Relaxed structures: InGaSe2

Sheets with different numbers of (0001) layers were taken from layered InGaSe2, stacked as in the bulk. Each sheet stands free in vacuum, and its atoms and in-plane lattice relaxed.

A sheet of InGaSe2 (P63mc), 3 layers, relaxed in PBE+D3(BJ) (VASP):
12
Lattice="3.8929 0 0 -1.9464 3.3713 0 0 0 34.5332" pbc="T T F"
Se 0 2.248 6.498
In 1.946 1.124 7.865
Ga 1.946 1.124 10.489
Se 0 2.248 11.623
Se 1.946 1.124 14.705
In 0 2.248 16.068
Ga 0 2.248 18.69
Se 1.946 1.124 19.824
Se 0 2.248 22.917
In 1.946 1.124 24.281
Ga 1.946 1.124 26.907
Se 0 2.248 28.044
